Relaxed structures: Zn6InGa8

One point defect at a time was put into Zn6InGa8: Zn vacancy; Ga vacancy (next to 6 Ga, 1 In and 3 Zn). The perfect cell has 30 atoms. Its lattice was held, and the atoms relaxed.

Zn6InGa8 (R-3), relaxed in r2SCAN:
{"group": "R-3", "cell": {"a": 8.092, "c": 14.034}, "sites": [["Ga", "6c", 0, 0, 0.2076], ["Ga", "18f", 0.0003, 0.6588, 0.2003], ["In", "3a", 0, 0, 0], ["Zn", "18f", 0.0077, 0.1974, 0.6352]]}

A neutral Zn vacancy in Zn6InGa8 (R-3), 30-atom cell, relaxed in PBEsol:
29
Lattice="-8.0081 0 0 -4.0041 -6.9352 0 0 4.6235 9.405" pbc="T T T"
Zn -3.12 -3.702 0.445
Zn -3.194 -0.989 0.441
Zn -5.56 -2.283 0.469
Ga -8.079 -4.446 1.533
Ga -9.351 -2.161 1.811
Ga -5.199 -4.652 1.883
Ga -5.392 -0.022 1.879
Ga -6.63 -2.41 2.834
Ga -2.777 0.145 2.806
Ga -10.579 -4.545 2.873
Ga -7.998 -0.004 2.981
Zn -10.41 -2.278 4.21
Zn -4.762 -0.93 4.237
Zn -4.817 -3.681 4.291
In -7.963 -4.62 4.634
Zn -7.345 -1.421 5.152
Zn -1.587 0.113 5.161
Zn -7.164 1.319 5.195
Ga -3.977 -2.29 6.412
Ga -9.31 -2.425 6.606
Ga -5.353 0.078 6.581
Ga -1.376 2.257 6.689
Ga -6.621 -2.298 7.491
Ga -2.643 -0.066 7.531
Ga -6.944 2.171 7.71
Ga -4.056 2.269 7.662
Zn -8.854 -1.291 8.936
Zn -6.388 -0.164 8.983
In -7.99 4.57 9.398

A neutral Ga vacancy (next to 6 Ga, 1 In and 3 Zn) in Zn6InGa8 (R-3), 30-atom cell, relaxed in PBEsol:
{"group": "R3", "cell": {"a": 8.008, "c": 28.215}, "sites": [["Ga", "3a", 0, 0, 0.1037], ["Ga", "3a", 0, 0, 0.3947], ["Ga", "3a", 0, 0, 0.6068], ["Ga", "9b", 0.0029, 0.673, 0.9317], ["Ga", "9b", 0.008, 0.6834, 0.4341], ["Ga", "9b", 0.0112, 0.3401, 0.5675], ["Ga", "9b", 0.0163, 0.3399, 0.7337], ["In", "3a", 0, 0, 0.5009], ["In", "3a", 0, 0, 0.9907], ["Zn", "9b", 0.001, 0.8023, 0.6834], ["Zn", "9b", 0.0142, 0.8107, 0.1829], ["Zn", "9b", 0.1429, 0.4653, 0.9838], ["Zn", "9b", 0.1477, 0.4762, 0.4859]]}

A neutral Ga vacancy (next to 6 Ga, 1 In and 3 Zn) in Zn6InGa8 (R-3), 30-atom cell, relaxed in r2SCAN:
{"group": "R3", "cell": {"a": 8.092, "c": 28.068}, "sites": [["Ga", "3a", 0, 0, 0.3937], ["Ga", "3a", 0, 0, 0.6046], ["Ga", "3a", 0, 0, 0.8972], ["Ga", "9b", 0.0023, 0.6689, 0.7343], ["Ga", "9b", 0.0025, 0.3449, 0.5995], ["Ga", "9b", 0.0036, 0.3292, 0.0994], ["Ga", "9b", 0.009, 0.6713, 0.2328], ["In", "3a", 0, 0, 0.0128], ["In", "3a", 0, 0, 0.4997], ["Zn", "9b", 0.0006, 0.8051, 0.3163], ["Zn", "9b", 0.0105, 0.199, 0.6827], ["Zn", "9b", 0.0115, 0.1915, 0.1805], ["Zn", "9b", 0.1404, 0.6714, 0.4833]]}
